Magnetic moments of SnZn3Fe8O16 (P-4m2)

The starting structure is that of MnZn3Fe8O16 (P-4m2), with Mn replaced by Sn.

Method
VASP relaxed the atoms and the lattice in PBE+U, with PBE PAW potentials (O, Fe_pv, Zn, Sn_d), a 520 eV cutoff, Gaussian smearing of 0.05 eV, U = 5.3 eV on Fe d and 4×4×3 k-points along the computed cell's own vectors. r2SCAN was run once at that geometry, with no U, from the same starting spins. The spins are collinear and spin–orbit coupling is left out, so no moment has an orbital part. An atom's moment is the part within a sphere round it, so the atoms' moments needn't add up to the cell's. In a test, such moments on V to Ni lay typically 0.2 to 0.4 μB from measured ordered moments. In a test, a search of spin orders like the one below ended with antiparallel spins for three in four known antiferromagnets, and with parallel ones for seven in eight ferromagnets.

Computing times, on virtual CPUs of a shared Intel Xeon server
Method | k-points | Work | Runs | Total CPU time
PBE+U (VASP) | 4×4×3 | 1 cell of 28 atoms, relaxed | 7 | 7 h
r2SCAN (VASP) | 4×4×3 | 1 cell of 28 atoms, fixed geometry | 1 | 2.5 h
A total includes any relaxation, mostly from another method's geometry, and further runs for band edges, spin states, other properties or references, whose cells and meshes can differ.

The PBE+U formation energy is against the pure elements, each relaxed by the same method but with no U on Fe. It includes the fitted corrections of Wang et al. (2021) that the Materials Project uses: −0.687 eV for each O and −2.256 eV for each Fe. In a test on known compounds, such values lay typically 0.05 eV per atom from measured enthalpies, and over 0.18 in one case of ten. It doesn't show whether the crystal is stable against other compounds.

Results
Net spin moment of the 28-atom cell: PBE+U gives 0.00 μB, r2SCAN gives 0.00 μB
Formation energy: PBE+U gives −1.709 eV/atom
Volume: PBE+U gives 11.36 Å³ per atom

In PBE+U the state given has antiparallel spins that cancel, and a gap at the computed k-points. Its spins started with sizes of 5 μB on Fe. The crystal was first relaxed from a start with parallel spins, and two other patterns of signs were then tried at that geometry. The lower lay 12 meV per atom of Fe below the first state, so it was relaxed in its turn and is the one given. The first had parallel spins, with a net moment of 38.00 μB for this cell. An order that wasn't tried may lie lower. The relaxation kept the symmetry of the atoms and their starting spins. Any distortions of under 0.02 Å were then averaged out.

Structure
The crystal is tetragonal (P-4m2). Its 28-atom cell in POSCAR format:
SnZn3Fe8O16
1.0
6.0724 0 0
0 6.0724 0
0 0 8.6276
O Fe Zn Sn
16 8 3 1
Direct
0.5 0.2728 0.613
0 0.7569 0.1119
0.2728 0.5 0.387
0.7569 0 0.8881
0.7272 0.5 0.387
0.2431 0 0.8881
0.5 0.7272 0.613
0 0.2431 0.1119
0.5 0.2365 0.139
0 0.7266 0.6341
0.7266 0 0.3659
0.2365 0.5 0.861
0.2734 0 0.3659
0.7635 0.5 0.861
0.5 0.7635 0.139
0 0.2734 0.6341
0.5 0.7525 0.3791
0 0.2298 0.872
0.2298 0 0.128
0.7525 0.5 0.6209
0.7702 0 0.128
0.2475 0.5 0.6209
0.5 0.2475 0.3791
0 0.7702 0.872
0 0 0.5
0.5 0 0.7478
0 0.5 0.2522
0.5 0.5 0

Spin moments in μB, in the same order of atoms:
PBE+U: −0.07 −0.09 0.07 0.09 0.07 0.09 −0.07 −0.09 0.00 −0.12 0.12 0.00 0.12 0.00 0.00 −0.12 4.30 4.04 −4.04 −4.30 −4.04 −4.30 4.30 4.04 0.00 0.00 0.00 0.00
r2SCAN: −0.08 −0.11 0.08 0.11 0.08 0.11 −0.08 −0.11 −0.02 −0.12 0.12 0.02 0.12 0.02 −0.02 −0.12 4.09 3.92 −3.92 −4.09 −3.92 −4.09 4.09 3.92 0.00 0.00 0.00 0.00